Sc3Cu2Hg (P4/mmm)

Sc3Cu2Hg was modelled from Sc3Cu2Zn (P4/mmm) by replacing Zn by Hg.

Method
We optimised the atoms and lattice with plane-wave r2SCAN in our DFT code, keeping the symmetry. For comparison we relaxed it with the hybrid HSE06 (our DFT code), PBEsol (our DFT code) and the machine-learned potential PET-OMAD-S.

Computing times, on virtual CPUs of a shared AMD EPYC server
Method | k-points | One run
r2SCAN (our DFT code) | 12×12×4 | 58 s on 1 CPU
r2SCAN (VASP) | 12×12×4 | not given
PBEsol (our DFT code) | 12×12×4 | 33 s on 1 CPU
r2SCAN+SOC (our DFT code) | 12×12×4 | 73 s on 2 CPUs
HSE06 (our DFT code) | 10×10×3 | 44 s on 4 CPUs
PET-OMAD-S | n/a | under 1 s on 1 CPU
One run is the wall time to compute the 6-atom cell from scratch, at fixed geometry with those k-points, plus any analysis of its bands, orbitals and charges, which differs between methods.

HSE06 tends to make a metal's bands too wide and its moments too large, so a GGA is often nearer to measurement. The density of states is a broadened average over interpolated bands, and can be 20% or more from the value at the Fermi level itself.

Structure
The crystal is tetragonal (P4/mmm). Its primitive cell in fractional coordinates:
a, b, c = 3.284, 3.284, 10.241 Å; α, β, γ = 90°, 90°, 90°
Sc 0 0 0
Sc 0 0 0.3102
Sc 0 0 0.6898
Cu 0.5 0.5 0.1559
Cu 0.5 0.5 0.8441
Hg 0.5 0.5 0.5

Properties
Property | r2SCAN | HSE06 | PBEsol | PET-OMAD-S
Formation energy (eV/atom) | −0.361 | −0.371 | −0.358 | −0.355
Volume per atom (Å³) | 18.41 | 18.77 | 17.94 | 17.96
Bulk modulus (GPa) | 93 | 88 | 95 | 86
Density of states at E_F (states/eV per atom) | 0.61 | 0.46 | 0.74 | n/a
Shear modulus (GPa) | 45 | n/a | 43 | 39
Debye temperature from elasticity (K) | 320 | n/a | 312 | 297
Highest phonon at Γ (cm⁻¹) | n/a | 230 | 236 | 225

It has no band gap in r2SCAN. It has none in HSE06 either.

Stability
At 0 K, PBEsol finds no imaginary vibration at the zone centre.